Relaxed structures: Mg2CdZnO4

Biaxial strain was applied to Mg2CdZnO4 in the (110) plane. Positive strain is tensile. The atoms and the rest of the lattice relaxed, so that the only stress is the imposed one.

Mg2CdZnO4 (P4/mmm), -2% biaxial strain in the (110) plane, relaxed in PBEsol (VASP):
{"group": "Cmmm", "cell": {"a": 6.101, "b": 6.327, "c": 4.314}, "sites": [["Cd", "2b", 0, 0.5, 0], ["Mg", "4f", 0.25, 0.25, 0.5], ["O", "2c", 0, 0.5, 0.5], ["O", "2d", 0, 0, 0.5], ["O", "4e", 0.25, 0.25, 0], ["Zn", "2a", 0, 0, 0]]}

Mg2CdZnO4 (P4/mmm), -1% biaxial strain in the (110) plane, relaxed in PBEsol (VASP):
{"group": "Cmmm", "cell": {"a": 6.163, "b": 6.274, "c": 4.358}, "sites": [["Cd", "2b", 0, 0.5, 0], ["Mg", "4f", 0.25, 0.25, 0.5], ["O", "2c", 0, 0.5, 0.5], ["O", "2d", 0, 0, 0.5], ["O", "4e", 0.25, 0.25, 0], ["Zn", "2a", 0, 0, 0]]}

Mg2CdZnO4 (P4/mmm), +1% biaxial strain in the (110) plane, relaxed in PBEsol (VASP):
{"group": "Cmmm", "cell": {"a": 6.18, "b": 6.288, "c": 4.446}, "sites": [["Cd", "2b", 0, 0.5, 0], ["Mg", "4f", 0.25, 0.25, 0.5], ["O", "2c", 0, 0.5, 0.5], ["O", "2d", 0, 0, 0.5], ["O", "4e", 0.25, 0.25, 0], ["Zn", "2a", 0, 0, 0]]}

Mg2CdZnO4 (P4/mmm), +2% biaxial strain in the (110) plane, relaxed in PBEsol (VASP):
{"group": "Cmmm", "cell": {"a": 6.138, "b": 6.35, "c": 4.49}, "sites": [["Cd", "2b", 0, 0.5, 0], ["Mg", "4f", 0.25, 0.25, 0.5], ["O", "2c", 0, 0.5, 0.5], ["O", "2d", 0, 0, 0.5], ["O", "4e", 0.25, 0.25, 0], ["Zn", "2a", 0, 0, 0]]}

Mg2CdZnO4 (P4/mmm), +2% biaxial strain in the (110) plane, other dimensions held, relaxed in PBEsol (VASP):
{"group": "Cmmm", "cell": {"a": 6.225, "b": 6.35, "c": 4.49}, "sites": [["Cd", "2b", 0, 0.5, 0], ["Mg", "4f", 0.25, 0.25, 0.5], ["O", "2c", 0, 0.5, 0.5], ["O", "2d", 0, 0, 0.5], ["O", "4e", 0.25, 0.25, 0], ["Zn", "2a", 0, 0, 0]]}
